Relaxed structures: Zn5Se2Te3

In Zn5Se2Te3, a fraction x of the Zn atoms was replaced by Hg. Every composition used one cell of 10 atoms with 5 of these sites, and the atoms and the lattice relaxed.

Zn5Se2Te3 (Imm2), relaxed in PBEsol (GPAW):
{"group": "Imm2", "cell": {"a": 4.168, "b": 20.848, "c": 5.862}, "sites": [["Se", "4d", 0, 0.2034, 0.2509], ["Te", "2a", 0, 0, 0.2495], ["Te", "4d", 0, 0.3944, 0.2505], ["Zn", "2b", 0, 0.5, 0.4864], ["Zn", "4d", 0, 0.1064, 0.4861], ["Zn", "4d", 0, 0.294, 0.5196]]}

Zn3Hg2Se2Te3 (Imm2), relaxed in PBEsol (GPAW):
{"group": "Imm2", "cell": {"a": 4.272, "b": 21.561, "c": 6.054}, "sites": [["Hg", "4d", 0, 0.3917, 0.4844], ["Se", "4d", 0, 0.2897, 0.2339], ["Te", "2b", 0, 0.5, 0.2333], ["Te", "4d", 0, 0.1057, 0.2792], ["Zn", "2a", 0, 0, 0.4874], ["Zn", "4d", 0, 0.2078, 0.5172]]}

Zn2Hg3Se2Te3 (Cm), relaxed in PBEsol (GPAW):
{"group": "Cm", "cell": {"a": 22.642, "b": 4.345, "c": 6.175, "beta": 105.7}, "sites": [["Hg", "2a", 0.0006, 0.5, 0.9813], ["Hg", "2a", 0.1043, 0, 0.5879], ["Hg", "2a", 0.2955, 0, 0.8129], ["Se", "2a", 0.2036, 0, 0.4302], ["Se", "2a", 0.2969, 0.5, 0.071], ["Te", "2a", 0.1122, 0.5, 0.8778], ["Te", "2a", 0.3947, 0, 0.6219], ["Te", "2a", 0.493, 0.5, 0.2562], ["Zn", "2a", 0.2085, 0.5, 0.2308], ["Zn", "2a", 0.3908, 0.5, 0.38]]}

ZnHg4Se2Te3 (Cm), relaxed in PBEsol (GPAW):
{"group": "Cm", "cell": {"a": 23.068, "b": 4.419, "c": 6.237, "beta": 105.53}, "sites": [["Hg", "2a", 0.0034, 0.5, 0.9857], ["Hg", "2a", 0.1084, 0, 0.5925], ["Hg", "2a", 0.29, 0, 0.8082], ["Hg", "2a", 0.3925, 0.5, 0.3819], ["Se", "2a", 0.2033, 0, 0.4204], ["Se", "2a", 0.2904, 0.5, 0.0546], ["Te", "2a", 0.0002, 0, 0.2565], ["Te", "2a", 0.1118, 0.5, 0.8711], ["Te", "2a", 0.3943, 0, 0.6563], ["Zn", "2a", 0.2058, 0.5, 0.2228]]}

Hg5Se2Te3 (Imm2), relaxed in r2SCAN (VASP):
{"group": "Imm2", "cell": {"a": 4.548, "b": 22.705, "c": 6.409}, "sites": [["Hg", "2b", 0, 0.5, 0.5208], ["Hg", "4d", 0, 0.1041, 0.5134], ["Hg", "4d", 0, 0.2952, 0.4765], ["Se", "4d", 0, 0.2032, 0.7465], ["Te", "2a", 0, 0, 0.7554], ["Te", "4d", 0, 0.3942, 0.7505]]}

Hg5Se2Te3 (Imm2), relaxed in PBEsol (GPAW):
{"group": "Imm2", "cell": {"a": 4.506, "b": 22.495, "c": 6.35}, "sites": [["Hg", "2b", 0, 0.5, 0.5183], ["Hg", "4d", 0, 0.1042, 0.5129], ["Hg", "4d", 0, 0.2955, 0.4782], ["Se", "4d", 0, 0.2031, 0.747], ["Te", "2a", 0, 0, 0.7545], ["Te", "4d", 0, 0.3946, 0.7505]]}
